Relaxed structures: Ag4SnSe5

Films of Ag4SnSe5 with (001) faces were cut to different thicknesses. Each has the bulk's composition, and bare surfaces. The in-plane lattice was held at the bulk's, and all atoms relaxed.

The (001) surface of Ag4SnSe5 (I4/m), 5.5 Å film, relaxed in r2SCAN:
20
Lattice="8.8874 0 0 0 8.8874 0 0 0 15.7361" pbc="T T F"
Se 5.064 1.886 6.288
Se 1.886 3.823 6.288
Se 7.002 5.064 6.288
Se 3.823 7.002 6.288
Se 0 0 6.458
Ag 2.548 1.144 6.73
Ag 7.744 2.548 6.73
Sn 4.444 4.444 6.674
Ag 1.144 6.34 6.73
Ag 6.34 7.744 6.73
Ag 5.587 1.896 9.006
Ag 1.896 3.3 9.006
Ag 6.992 5.587 9.006
Ag 3.3 6.992 9.006
Sn 0 0 9.062
Se 4.444 4.444 9.278
Se 2.558 0.62 9.448
Se 8.267 2.558 9.448
Se 0.62 6.329 9.448
Se 6.329 8.267 9.448

The (001) surface of Ag4SnSe5 (I4/m), 5.5 Å film, relaxed in PBEsol:
20
Lattice="8.6973 0 0 0 8.6973 0 0 0 15.7361" pbc="T T F"
Se 5.048 1.767 6.31
Se 1.767 3.649 6.31
Se 6.931 5.048 6.31
Se 3.649 6.931 6.31
Se 0 0 6.483
Sn 4.349 4.349 6.648
Ag 2.556 1.012 6.731
Ag 7.685 2.556 6.731
Ag 1.012 6.141 6.731
Ag 6.141 7.685 6.731
Ag 5.36 1.792 9.005
Ag 1.792 3.337 9.005
Ag 6.905 5.36 9.005
Ag 3.337 6.905 9.005
Sn 0 0 9.088
Se 4.349 4.349 9.253
Se 2.582 0.699 9.426
Se 7.998 2.582 9.426
Se 0.699 6.115 9.426
Se 6.115 7.998 9.426

The (001) surface of Ag4SnSe5 (I4/m), 8.2 Å film, relaxed in r2SCAN:
30
Lattice="8.8874 0 0 0 8.8874 0 0 0 18.4722" pbc="T T F"
Se 5.04 1.86 6.449
Se 1.86 3.847 6.449
Se 7.028 5.04 6.449
Se 3.847 7.028 6.449
Se 0 0 6.5
Sn 4.444 4.444 6.499
Ag 2.481 1.13 6.569
Ag 7.757 2.481 6.569
Ag 1.13 6.406 6.569
Ag 6.406 7.757 6.569
Sn 0 0 9.236
Se 2.606 0.629 9.236
Ag 5.38 1.847 9.236
Se 8.259 2.606 9.236
Ag 1.847 3.507 9.236
Se 4.444 4.444 9.236
Ag 7.04 5.38 9.236
Se 0.629 6.282 9.236
Ag 3.507 7.04 9.236
Se 6.282 8.259 9.236
Ag 2.481 1.13 11.903
Ag 7.757 2.481 11.903
Ag 1.13 6.406 11.903
Ag 6.406 7.757 11.903
Se 0 0 11.973
Se 5.04 1.86 12.023
Se 1.86 3.847 12.023
Sn 4.444 4.444 11.973
Se 7.028 5.04 12.023
Se 3.847 7.028 12.023

The (001) surface of Ag4SnSe5 (I4/m), 8.2 Å film, relaxed in PBEsol:
30
Lattice="8.6973 0 0 0 8.6973 0 0 0 18.4722" pbc="T T F"
Se 0 0 6.49
Ag 2.514 0.971 6.55
Se 5.044 1.74 6.53
Ag 7.726 2.514 6.55
Se 1.74 3.653 6.53
Sn 4.349 4.349 6.491
Se 6.957 5.044 6.53
Ag 0.971 6.183 6.55
Se 3.653 6.957 6.53
Ag 6.183 7.726 6.55
Sn 0 0 9.236
Se 2.591 0.701 9.236
Ag 5.283 1.792 9.236
Se 7.997 2.591 9.236
Ag 1.792 3.415 9.236
Se 4.349 4.349 9.236
Ag 6.905 5.283 9.236
Se 0.701 6.106 9.236
Ag 3.415 6.905 9.236
Se 6.106 7.997 9.236
Ag 2.514 0.971 11.922
Se 5.044 1.74 11.942
Ag 7.726 2.514 11.922
Se 1.74 3.653 11.942
Se 6.957 5.044 11.942
Ag 0.971 6.183 11.922
Se 3.653 6.957 11.942
Ag 6.183 7.726 11.922
Se 0 0 11.982
Sn 4.349 4.349 11.981

The (001) surface of Ag4SnSe5 (I4/m), 10.9 Å film, relaxed in r2SCAN:
40
Lattice="8.8874 0 0 0 8.8874 0 0 0 21.2083" pbc="T T F"
Se 0 0 6.406
Se 5.089 1.83 6.439
Se 1.83 3.798 6.439
Se 7.057 5.089 6.439
Se 3.798 7.057 6.439
Sn 4.444 4.444 6.542
Ag 2.567 1.041 6.605
Ag 7.846 2.567 6.605
Ag 1.041 6.32 6.605
Ag 6.32 7.846 6.605
Sn 0 0 9.012
Ag 5.382 1.857 9.12
Ag 1.857 3.505 9.12
Ag 7.031 5.382 9.12
Ag 3.505 7.031 9.12
Se 4.444 4.444 9.166
Se 2.564 0.638 9.4
Se 8.249 2.564 9.4
Se 0.638 6.324 9.4
Se 6.324 8.249 9.4
Se 5.082 1.88 11.808
Se 1.88 3.805 11.808
Se 7.007 5.082 11.808
Se 3.805 7.007 11.808
Se 0 0 12.042
Ag 2.587 0.938 12.088
Ag 7.949 2.587 12.088
Ag 0.938 6.301 12.088
Ag 6.301 7.949 12.088
Sn 4.444 4.444 12.196
Ag 5.485 1.877 14.604
Ag 1.877 3.403 14.604
Ag 7.011 5.485 14.604
Ag 3.403 7.011 14.604
Sn 0 0 14.666
Se 2.614 0.645 14.769
Se 8.242 2.614 14.769
Se 4.444 4.444 14.802
Se 0.645 6.274 14.769
Se 6.274 8.242 14.769

The (001) surface of Ag4SnSe5 (I4/m), 10.9 Å film, relaxed in PBEsol:
40
Lattice="8.6973 0 0 0 8.6973 0 0 0 21.2083" pbc="T T F"
Sn 4.349 4.349 6.212
Se 0 0 6.482
Ag 2.597 0.965 6.592
Se 5.302 1.553 6.552
Ag 7.732 2.597 6.592
Se 1.553 3.395 6.552
Se 7.144 5.302 6.552
Ag 0.965 6.1 6.592
Se 3.395 7.144 6.552
Ag 6.1 7.732 6.592
Se 4.349 4.349 8.938
Sn 0 0 9.115
Ag 5.277 1.789 9.112
Ag 1.789 3.421 9.112
Ag 6.908 5.277 9.112
Ag 3.421 6.908 9.112
Se 2.577 0.735 9.518
Se 7.963 2.577 9.518
Se 0.735 6.12 9.518
Se 6.12 7.963 9.518
Se 5.083 1.772 11.69
Se 1.772 3.614 11.69
Se 6.925 5.083 11.69
Se 3.614 6.925 11.69
Ag 2.56 0.928 12.096
Ag 7.769 2.56 12.096
Sn 4.349 4.349 12.093
Ag 0.928 6.138 12.096
Ag 6.138 7.769 12.096
Se 0 0 12.27
Ag 5.314 1.752 14.616
Ag 1.752 3.384 14.616
Ag 6.945 5.314 14.616
Ag 3.384 6.945 14.616
Se 2.796 0.954 14.656
Se 7.744 2.796 14.656
Se 4.349 4.349 14.726
Se 0.954 5.902 14.656
Se 5.902 7.744 14.656
Sn 0 0 14.996
